Relaxed structures: Ca2Ru3O8

In Ca2Ru3O8, one O atom in 16 (site 7 of 8) was replaced by N, F or P. All runs used one cell of 26 atoms, in which the atoms and the lattice relaxed.

Ca2Ru3O8 (P1), spin-polarized, relaxed in r2SCAN:
26
Lattice="1.9568 -3.1128 -5.3099 -3.3437 3.0825 -5.2881 4.612 6.2006 0.0065" pbc="T T T"
Ca -1.383 -0.03 -10.58
O 1.675 3.263 -9.398
O -0.585 1.7 -9.291
Ru 0.796 4.8 -8.258
Ru 1.135 1.666 -8.24
Ru 3.274 3.023 -8.236
O 0.441 0.078 -7.233
O 0.091 3.126 -7.235
O 2.371 4.479 -7.121
O -2.328 1.699 -6.952
O 2.629 1.701 -6.959
Ca 3.562 -0.036 -5.857
Ca 3.218 6.162 -5.842
Ca 1.617 3.086 -5.278
O 0.063 0.178 -4.103
O 2.541 1.348 -4.057
O -0.263 3.23 -4.058
O 4.693 3.233 -4.066
O 2.415 4.816 -3.988
O 2.197 7.546 -4.043
Ru -0.817 1.715 -2.962
Ru 1.661 -0.062 -2.94
Ru 4.135 4.781 -2.938
O 3.441 3.193 -1.931
O 3.09 6.241 -1.933
O 0.758 1.394 -1.825

Ca2Ru3O8 (P1), spin-polarized, relaxed in PBEsol (doubtful):
26
Lattice="1.9857 -3.1322 -5.2022 -3.3716 3.1043 -5.1746 4.5903 6.181 0.0073" pbc="T T T"
O 1.664 3.276 -9.207
O -0.594 1.691 -9.11
Ru 1.125 1.658 -8.078
Ru 3.276 3.005 -8.072
Ru 0.777 4.8 -8.093
O 0.462 0.075 -7.072
O 0.071 3.108 -7.091
O 2.347 4.439 -7.001
O -2.358 1.712 -6.789
O 2.616 1.684 -6.799
Ca 3.567 -0.06 -5.755
Ca 3.184 6.149 -5.737
Ca 6.564 3.039 -5.195
Ca 1.591 3.066 -5.185
O 0.062 0.2 -4.023
O 2.552 1.339 -3.957
O 4.728 3.226 -3.907
O -0.246 3.254 -3.897
O 2.395 4.796 -3.918
O 2.169 7.548 -3.94
Ru 1.674 -0.072 -2.887
Ru -0.825 1.724 -2.909
Ru 4.113 4.763 -2.885
O 3.45 3.18 -1.88
O 3.059 6.213 -1.899
O 0.745 1.363 -1.816

Ca2Ru3O8 (P1), spin-polarized, relaxed in HSE06:
26
Lattice="1.9711 -3.1221 -5.3328 -3.3201 3.0562 -5.2725 4.5938 6.175 0.0132" pbc="T T T"
O 1.688 3.209 -9.383
O -0.561 1.665 -9.274
Ru 0.818 4.747 -8.252
Ru 1.149 1.612 -8.249
Ru 3.297 2.984 -8.249
O 0.467 0.042 -7.24
O 0.129 3.071 -7.241
O 2.392 4.439 -7.148
O -2.324 1.687 -6.957
O 2.618 1.685 -6.98
Ca 3.587 -0.057 -5.887
Ca 3.238 6.119 -5.851
Ca 1.61 3.066 -5.274
Ca 6.553 3.064 -5.297
O 0.065 0.155 -4.087
O 2.544 1.328 -4.052
O 4.699 3.228 -4.068
O -0.243 3.229 -4.044
O 2.41 4.785 -3.965
O 2.196 7.504 -4.015
Ru 1.675 -0.071 -2.953
Ru -0.804 1.693 -2.956
Ru 4.121 4.732 -2.94
O 0.77 1.385 -1.852
O 3.438 3.162 -1.931
O 3.1 6.192 -1.932

N substituting for O (site 7 of 8) in Ca2Ru3O8 (P1), 1 in 16, spin-polarized, relaxed in r2SCAN:
26
Lattice="2.0027 -3.0936 -5.283 -3.3903 3.0668 -5.2516 4.6609 6.14 -0.0018" pbc="T T T"
O 1.712 3.255 -9.388
O -0.587 1.684 -9.277
Ru 1.155 1.662 -8.238
Ru 3.361 3.038 -8.228
Ru 0.791 4.726 -8.184
O 0.469 0.124 -7.182
O 0.056 3.067 -7.11
O 2.39 4.457 -7.091
O 2.685 1.759 -6.927
O 2.26 7.788 -6.912
Ca 3.58 -0.032 -5.873
Ca 3.301 6.113 -5.833
Ca 1.692 3.039 -5.273
Ca 6.596 3.031 -5.284
O 0.128 0.18 -4.106
O 2.585 1.314 -4.015
O 4.731 3.17 -4.036
O 2.455 4.767 -3.979
O 2.206 7.494 -4.041
N -0.252 3.226 -3.759
Ru -0.752 1.721 -3.039
Ru 1.694 -0.111 -2.907
Ru 4.16 4.735 -2.941
O 3.457 3.148 -1.929
O 3.115 6.205 -1.932
O 0.793 1.306 -1.828

N substituting for O (site 7 of 8) in Ca2Ru3O8 (P1), 1 in 16, spin-polarized, relaxed in PBEsol (doubtful):
26
Lattice="1.9941 -3.0943 -5.2271 -3.3848 3.0619 -5.1962 4.6405 6.1286 0.0056" pbc="T T T"
O 1.716 3.235 -9.314
O -0.592 1.684 -9.177
Ru 1.148 1.655 -8.162
Ru 3.323 3.008 -8.13
Ru 0.815 4.705 -8.111
O 0.448 0.104 -7.119
O 0.046 3.065 -7.056
O 2.375 4.4 -6.981
O -2.393 1.686 -6.818
O 2.641 1.718 -6.835
Ca 3.582 -0.04 -5.821
Ca 3.247 6.102 -5.772
Ca 1.64 3.022 -5.213
Ca 6.596 3.038 -5.241
O 0.105 0.187 -4.074
O 2.587 1.323 -3.971
O 2.187 7.482 -3.979
O 4.802 3.174 -3.873
O 2.433 4.747 -3.925
N -0.268 3.227 -3.749
Ru -0.793 1.712 -3.002
Ru 1.691 -0.08 -2.892
Ru 4.145 4.721 -2.903
O 3.477 3.141 -1.914
O 3.076 6.156 -1.896
O 0.759 1.333 -1.815

F substituting for O (site 7 of 8) in Ca2Ru3O8 (P1), 1 in 16, spin-polarized, relaxed in r2SCAN:
26
Lattice="1.987 -3.13 -5.3032 -3.3472 3.1068 -5.2677 4.6155 6.2201 -0.0104" pbc="T T T"
O 1.667 3.317 -9.363
O -0.587 1.695 -9.28
Ru 1.125 1.714 -8.207
Ru 3.305 3.069 -8.243
Ru 0.767 4.826 -8.224
O 0.507 0.076 -7.222
O 0.105 3.128 -7.193
O 2.39 4.536 -7.132
O 2.716 1.742 -6.963
O -2.35 1.7 -6.906
Ca 3.263 6.207 -5.861
Ca 3.552 -0.033 -5.849
Ca 1.778 3.106 -5.32
Ca 6.547 3.073 -5.277
O 0.069 0.14 -4.078
F -0.096 3.23 -4.112
O 4.629 3.224 -4.094
O 2.237 7.614 -4.057
O 2.528 1.325 -4.049
O 2.407 4.863 -4.001
Ru 1.667 -0.097 -2.928
Ru -0.805 1.671 -2.919
Ru 4.121 4.774 -2.941
O 3.115 6.293 -1.952
O 3.397 3.197 -1.931
O 0.766 1.367 -1.808

F substituting for O (site 7 of 8) in Ca2Ru3O8 (P1), 1 in 16, spin-polarized, relaxed in PBEsol (doubtful):
26
Lattice="2.0028 -3.1308 -5.1783 -3.3958 3.135 -5.1681 4.6051 6.1925 -0.0105" pbc="T T T"
Ca 3.193 6.186 -10.335
O 1.648 3.322 -9.154
O -0.598 1.724 -9.095
Ru 3.28 3.047 -8.057
Ru 0.749 4.842 -8.059
Ru 1.093 1.724 -8.024
O 0.457 0.093 -7.074
O 0.067 3.12 -7.06
O 2.351 4.482 -7.006
O -2.385 1.738 -6.773
O 2.666 1.688 -6.809
Ca 3.582 -0.047 -5.722
Ca 3.194 6.202 -5.735
Ca 1.71 3.08 -5.206
O 0.051 0.204 -3.979
O 2.569 1.334 -3.964
F -0.18 3.249 -4.045
O 2.161 7.58 -3.979
O 4.718 3.233 -3.901
O 2.396 4.834 -3.925
Ru 1.682 -0.064 -2.862
Ru 4.109 4.772 -2.873
Ru -0.872 1.674 -2.846
O 3.445 3.198 -1.87
O 3.062 6.256 -1.899
O 0.768 1.387 -1.834

P substituting for O (site 7 of 8) in Ca2Ru3O8 (P1), 1 in 16, spin-polarized, relaxed in r2SCAN:
26
Lattice="2.0066 -3.0839 -5.3816 -3.3802 3.0347 -5.3298 4.7355 6.1672 -0.0048" pbc="T T T"
O -0.732 1.616 -9.399
O 1.696 3.144 -9.413
Ru 1.041 1.416 -8.375
Ru 3.422 3.083 -8.341
Ru 0.855 4.671 -8.287
O 0.082 3.015 -7.392
O 0.368 0.012 -7.155
O 2.716 1.664 -7.163
O 2.472 4.514 -7.184
O 2.315 7.858 -7.004
Ca 3.662 -0.09 -5.934
Ca 3.249 6.251 -5.823
Ca 2.721 3.078 -5.39
Ca 6.61 3.112 -5.403
P 0.073 3.22 -4.425
O -0.005 0.224 -4.056
O 2.614 1.298 -4.067
O 4.712 3.181 -4.149
O 2.223 7.595 -4.062
O 2.494 4.847 -4.017
Ru 1.657 -0.068 -2.978
Ru -0.85 1.842 -2.982
Ru 4.202 4.757 -2.947
O 3.489 3.158 -1.964
O 0.76 1.385 -1.865
O 3.181 6.22 -1.941

P substituting for O (site 7 of 8) in Ca2Ru3O8 (P1), 1 in 16, spin-polarized, relaxed in PBEsol (doubtful):
26
Lattice="1.9333 -3.0686 -5.2839 -3.3795 3.0566 -5.2999 4.6704 6.1737 0.0143" pbc="T T T"
O 1.573 3.155 -9.358
O -0.756 1.639 -9.297
Ru 0.98 1.464 -8.262
Ru 3.231 3.121 -8.215
Ru 0.807 4.686 -8.199
O 0 3.052 -7.328
O 0.292 0.091 -7.081
O 2.58 1.666 -7.025
O 2.363 4.52 -7.021
O 2.223 7.893 -6.925
Ca 3.53 -0.08 -5.85
Ca 3.111 6.286 -5.732
Ca 2.799 3.103 -5.287
Ca 6.513 3.134 -5.316
P 0.11 3.21 -4.416
O -0.054 0.229 -4.012
O 2.541 1.339 -3.979
O 4.721 3.21 -3.957
O 2.139 7.606 -3.984
O 2.375 4.856 -3.947
Ru -0.873 1.865 -2.996
Ru 1.608 -0.05 -2.943
Ru 4.09 4.775 -2.882
O 0.695 1.379 -1.852
O 3.422 3.178 -1.933
O 3.039 6.252 -1.889
